Relaxed structures: HfZr2TiSi4

One point defect at a time was put into HfZr2TiSi4: Zr-on-Ti antisite; Zr vacancy (site 1 of 2); O interstitial. The perfect cell has 32 atoms. Its lattice was held, and the atoms relaxed.

HfZr2TiSi4 (Pm), relaxed in r2SCAN:
{"group": "Pm", "cell": {"a": 5.223, "b": 3.747, "c": 6.866, "beta": 90.43}, "sites": [["Hf", "1a", 0.875, 0, 0.8238], ["Si", "1a", 0.1376, 0, 0.4547], ["Si", "1a", 0.367, 0, 0.9606], ["Si", "1b", 0.64, 0.5, 0.0521], ["Si", "1b", 0.8541, 0.5, 0.5343], ["Ti", "1a", 0.625, 0, 0.3236], ["Zr", "1b", 0.1275, 0.5, 0.1759], ["Zr", "1b", 0.3739, 0.5, 0.675]]}

HfZr2TiSi4 (Pm), relaxed in PBEsol:
{"group": "Pm", "cell": {"a": 5.192, "b": 3.73, "c": 6.811, "beta": 90.48}, "sites": [["Hf", "1a", 0.8742, 0, 0.8237], ["Si", "1a", 0.1396, 0, 0.4545], ["Si", "1a", 0.3655, 0, 0.9605], ["Si", "1b", 0.6412, 0.5, 0.0527], ["Si", "1b", 0.8528, 0.5, 0.5338], ["Ti", "1a", 0.625, 0, 0.3236], ["Zr", "1b", 0.1282, 0.5, 0.1759], ["Zr", "1b", 0.3734, 0.5, 0.6753]]}

A neutral Zr-on-Ti antisite in HfZr2TiSi4 (Pm), 32-atom cell, relaxed in r2SCAN:
32
Lattice="-5.1974 0 -6.8465 5.2493 0 -6.8861 5.2233 -7.4949 -0.0198" pbc="T T T"
Zr 0.707 -1.875 -12.535
Ti 3.314 -3.739 -11.526
Si 0.77 -3.736 -10.617
Si 0.704 0 -10.597
Si 4.495 -5.613 -10.081
Si -0.729 -1.882 -10.061
Zr 1.994 -5.607 -9.109
Zr 7.207 -5.621 -9.118
Zr 1.984 -1.874 -9.098
Hf -0.618 -3.747 -8.069
Hf 4.605 -3.748 -8.089
Hf -0.63 0 -8.075
Si 7.163 -3.756 -7.165
Si -3.292 0 -7.155
Si 1.94 -3.739 -7.145
Si 1.936 0 -7.138
Si 3.366 -5.595 -6.562
Si 8.588 -5.624 -6.539
Si -1.858 -1.9 -6.542
Si 3.365 -1.871 -6.52
Zr 0.681 -5.62 -5.668
Zr 5.91 -5.617 -5.676
Zr 0.687 -1.878 -5.656
Ti 3.288 -3.756 -4.66
Ti 3.279 0 -4.655
Zr -1.95 0 -4.626
Si 0.744 -3.759 -3.75
Si 0.762 0 -3.735
Si 4.502 -5.589 -3.18
Si -0.721 -1.906 -3.16
Zr 1.968 -1.888 -2.243
Hf -0.653 0 -1.209

A neutral Zr-on-Ti antisite in HfZr2TiSi4 (Pm), 32-atom cell, relaxed in PBEsol:
32
Lattice="-5.1637 0 -6.7897 5.2202 0 -6.8328 5.1919 -7.4599 -0.0216" pbc="T T T"
Zr 0.712 -1.865 -12.435
Ti 3.299 -3.72 -11.435
Si 0.78 -3.719 -10.534
Si 0.712 0 -10.514
Si 4.464 -5.586 -10.005
Si -0.728 -1.874 -9.984
Zr 1.983 -5.58 -9.035
Zr 7.165 -5.596 -9.046
Zr 1.973 -1.864 -9.025
Hf -0.615 -3.73 -8.004
Hf 4.577 -3.73 -8.026
Hf -0.627 0 -8.011
Si 1.924 -3.721 -7.089
Si 7.116 -3.739 -7.111
Si -3.276 0 -7.098
Si 1.92 0 -7.082
Si 3.354 -5.569 -6.507
Si 8.545 -5.597 -6.485
Si -1.838 -1.891 -6.485
Si 3.353 -1.863 -6.464
Zr 0.683 -5.595 -5.624
Zr 5.879 -5.592 -5.633
Zr 0.687 -1.868 -5.611
Ti 3.27 -3.74 -4.624
Zr -1.935 0 -4.588
Ti 3.261 0 -4.618
Si 0.752 -3.741 -3.723
Si 0.767 0 -3.707
Si 4.47 -5.563 -3.158
Si -0.722 -1.897 -3.137
Zr 1.954 -1.879 -2.224
Hf -0.653 0 -1.198

A neutral Zr vacancy (site 1 of 2) in HfZr2TiSi4 (Pm), 32-atom cell, relaxed in r2SCAN:
31
Lattice="-5.1974 0 -6.8465 5.2493 0 -6.8861 5.2233 -7.4949 -0.0198" pbc="T T T"
Zr 0.699 -1.871 -12.512
Ti 3.306 -3.766 -11.52
Si 0.745 -3.76 -10.611
Si 6.039 -7.43 -10.537
Si -0.712 -1.855 -10.077
Si 4.53 -5.621 -10.049
Zr 1.984 -5.621 -9.119
Zr 1.99 -1.891 -9.103
Hf -0.613 -3.746 -8.077
Hf 4.591 -3.736 -8.089
Hf -0.632 -0.011 -8.069
Si 7.179 -7.436 -7.251
Si 7.179 -3.806 -7.251
Si 1.943 -7.493 -7.132
Si 1.943 -3.75 -7.132
Si 8.587 -5.621 -6.568
Si 3.362 -5.621 -6.527
Si -1.882 -1.898 -6.51
Si 3.341 -1.85 -6.529
Zr 0.671 -5.621 -5.664
Zr 5.898 -5.621 -5.663
Zr 0.673 -1.876 -5.646
Ti 3.3 -7.493 -4.688
Ti 8.503 -7.476 -4.673
Ti 3.3 -3.75 -4.688
Si 5.943 -7.483 -3.764
Si 0.789 -3.813 -3.651
Si 4.399 -5.621 -3.201
Si -0.738 -1.893 -3.211
Zr 1.964 -1.856 -2.237
Hf -0.639 -0.001 -1.211

A neutral Zr vacancy (site 1 of 2) in HfZr2TiSi4 (Pm), 32-atom cell, relaxed in PBEsol:
31
Lattice="-5.1637 0 -6.7897 5.2202 0 -6.8328 5.1919 -7.4599 -0.0216" pbc="T T T"
Zr 0.708 -1.863 -12.411
Ti 3.289 -3.751 -11.43
Si 0.749 -3.747 -10.525
Si 6.032 -7.383 -10.444
Si 4.495 -5.595 -9.973
Si -0.703 -1.84 -10.002
Zr 1.97 -5.595 -9.039
Zr 1.983 -1.887 -9.031
Hf -0.608 -3.726 -8.013
Hf 4.557 -3.717 -8.025
Hf -0.635 -0.013 -8.003
Si 7.126 -7.394 -7.213
Si 7.126 -3.795 -7.213
Si 1.926 -7.459 -7.074
Si 1.926 -3.731 -7.074
Si 3.35 -5.595 -6.469
Si 8.544 -5.595 -6.52
Si -1.863 -1.893 -6.453
Si 3.329 -1.837 -6.475
Zr 0.671 -5.595 -5.617
Zr 5.869 -5.595 -5.621
Zr 0.679 -1.867 -5.6
Ti 3.284 -3.724 -4.652
Ti 8.453 -7.439 -4.641
Ti -1.908 -0.006 -4.631
Si 5.912 -7.443 -3.736
Si 0.811 -3.807 -3.611
Si 4.34 -5.595 -3.169
Si -0.732 -1.89 -3.19
Zr 1.954 -1.843 -2.22
Hf -0.636 -0.004 -1.202

A neutral O interstitial in HfZr2TiSi4 (Pm), 32-atom cell, relaxed in r2SCAN:
33
Lattice="-5.1974 0 -6.8465 5.2493 0 -6.8861 5.2233 -7.4949 -0.0198" pbc="T T T"
Zr 0.718 -1.895 -12.536
Ti 3.314 -3.735 -11.507
Si 0.763 -3.761 -10.617
Si 0.766 0 -10.643
Si 4.509 -5.611 -10.106
Si -0.714 -1.884 -10.086
Zr 2.022 -5.587 -9.076
Zr 7.213 -5.635 -9.129
Zr 1.99 -1.86 -9.11
Hf 4.604 -3.753 -8.111
Hf -0.62 -3.742 -8.091
Hf -0.585 0 -8.143
Si 7.131 -3.814 -7.159
Si 2.085 0 -7.169
Si 1.907 -3.681 -7.14
Si -3.278 0 -7.121
Si 3.261 -5.493 -6.568
Si 8.613 -5.608 -6.531
Si -1.962 -2.002 -6.548
Si 3.389 -1.887 -6.511
O -0.521 0 -6.062
Zr 5.89 -5.694 -5.665
Zr 0.692 -5.6 -5.669
Zr 0.667 -1.801 -5.645
Ti 3.279 0 -4.669
Ti 3.288 -3.76 -4.641
Ti -1.9 0 -4.586
Si 0.737 -3.734 -3.751
Si 0.833 0 -3.602
Si 4.493 -5.638 -3.189
Si -0.731 -1.857 -3.17
Zr 1.996 -1.908 -2.21
Hf -0.612 0 -1.166

A neutral O interstitial in HfZr2TiSi4 (Pm), 32-atom cell, relaxed in PBEsol:
33
Lattice="-5.1637 0 -6.7897 5.2202 0 -6.8328 5.1919 -7.4599 -0.0216" pbc="T T T"
Zr 0.724 -1.885 -12.436
Ti 3.299 -3.716 -11.417
Si 0.775 0 -10.562
Si 0.775 -3.743 -10.535
Si 4.479 -5.583 -10.033
Si -0.713 -1.877 -10.012
Zr 7.17 -5.608 -9.058
Zr 2.012 -5.561 -9.003
Zr 1.978 -1.852 -9.036
Hf -0.582 0 -8.085
Hf -0.616 -3.724 -8.025
Hf 4.576 -3.736 -8.047
Si 7.086 -3.794 -7.105
Si 1.894 -3.666 -7.083
Si -3.263 0 -7.064
Si 2.059 0 -7.114
Si 8.569 -5.581 -6.478
Si 3.258 -5.479 -6.51
Si -1.934 -1.981 -6.488
Si 3.377 -1.879 -6.456
O -0.526 0 -6.013
Zr 5.858 -5.666 -5.621
Zr 0.696 -5.575 -5.625
Zr 0.666 -1.794 -5.6
Ti 3.271 -3.744 -4.605
Ti 3.259 0 -4.633
Ti -1.891 0 -4.544
Si 0.747 -3.717 -3.723
Si 0.834 0 -3.576
Si 4.46 -5.608 -3.164
Si -0.732 -1.852 -3.142
Zr 1.983 -1.899 -2.191
Hf -0.613 0 -1.157
